Computed properties of Hf3Mo2Ga3 (P63/mcm)

Hf3Mo2Ga3 was modelled from Hf3Nb2Ga3 (P63/mcm) by replacing Nb by Mo.

LDA: plane-wave DFT (VASP), gave the structure
PET-OMat-S: machine-learned potential, relaxed for itself

Computing times, on virtual CPUs of a shared server
Method | k-points | One run
LDA (VASP) | 5×5×7 | 2.1 min on 4 CPUs
PET-OMat-S | n/a | under 1 s on 1 CPU
One run is the wall time to compute the 16-atom cell from scratch, at fixed geometry with those k-points, plus any analysis of its bands, orbitals and charges, which differs between methods.

The density of states is a broadened average over interpolated bands, and can be 20% or more from the value at the Fermi level itself.

Method | Formation energy (eV/atom) | Volume per atom (Å³) | Bulk modulus (GPa) | Density of states within 0.4 eV of E_F (states/eV per atom)
LDA | −0.467 | 16.71 | n/a | 0.51
PET-OMat-S | −0.393 | 17.66 | 142 | n/a

It has no band gap in LDA, and the states at the Fermi level are mainly Mo d and Hf d.

At 0 K, PET-OMat-S finds no imaginary vibration in a supercell of 32 atoms.

The crystal is hexagonal (P63/mcm). Its primitive cell in POSCAR format:
Hf3Mo2Ga3
1.0
7.7004 0 0
-3.8502 6.6687 0
0 0 5.208
Ga Mo Hf
6 4 6
Direct
0.6008 0 0.25
0.6008 0.6008 0.75
0 0.3992 0.75
0 0.6008 0.25
0.3992 0.3992 0.25
0.3992 0 0.75
0.6667 0.3333 0
0.6667 0.3333 0.5
0.3333 0.6667 0.5
0.3333 0.6667 0
0.7499 0.7499 0.25
0.7499 0 0.75
0 0.2501 0.25
0.2501 0.2501 0.75
0.2501 0 0.25
0 0.7499 0.75